Computed properties of SnCd3SSe3 (R3m)

SnCd3SSe3 was built from SnGe3SSe3 (R3m; itself made from GeSe by substitution) by replacing Ge by Cd.

Method
PBEsol: plane-wave DFT (our DFT code), gave the structure
PET-OMat-S: machine-learned potential, relaxed for itself
r2SCAN: meta-GGA DFT (VASP), relaxed for itself
MS0: meta-GGA DFT (VASP), relaxed for itself

Computing times, on virtual CPUs of a shared AMD EPYC server
Method | k-points | One run
PBEsol (our DFT code) | 10×10×10 | 2.4 min on 1 CPU
r2SCAN (VASP) | 10×10×10 | not given
MS0 (VASP) | 10×10×10 | not given
HSE06 (our DFT code) | 10×10×10 | 2.1 min on 16 CPUs
PET-OMat-S | n/a | under 1 s on 1 CPU
One run is the wall time to compute the 8-atom cell from scratch, at fixed geometry with those k-points, plus any analysis of its bands, orbitals and charges, which differs between methods.

The formation energy's elemental references include the S8 molecule. MS0 is the first meta-GGA “made simple”. The density of states is a broadened average over interpolated bands, and can be 20% or more from the value at the Fermi level itself.

Structure
The crystal is trigonal (R3m). Its primitive cell in JSON:
{"lattice_angstrom": [[3.9969, 0.0, 0.0], [-1.9984, -3.4614, 0.0], [0.0, 2.3076, -13.0231]], "species": ["S", "Cd", "Cd", "Cd", "Se", "Se", "Se", "Sn"], "fractional": [[0.1243, 0.2486, 0.373], [0.0036, 0.0071, 0.0107], [0.7523, 0.5046, 0.2569], [0.4949, 0.9898, 0.4847], [0.3773, 0.7546, 0.1318], [0.8699, 0.7399, 0.6098], [0.6285, 0.257, 0.8855], [0.2492, 0.4984, 0.7477]]}

Stability
At 0 K, PET-OMat-S finds a vibration that is very soft or unstable.

Properties
Method | Formation energy (eV/atom) | Volume per atom (Å³) | Density of states at E_F (states/eV per atom)
PBEsol | −0.489 | 22.52 | 0.13
PET-OMat-S | −0.466 | 24.00 | n/a
r2SCAN | −0.595 | 23.38 | 0.10
MS0 | −0.442 | 23.37 | 0.11

It has no band gap in PBEsol. It has none in HSE06 either.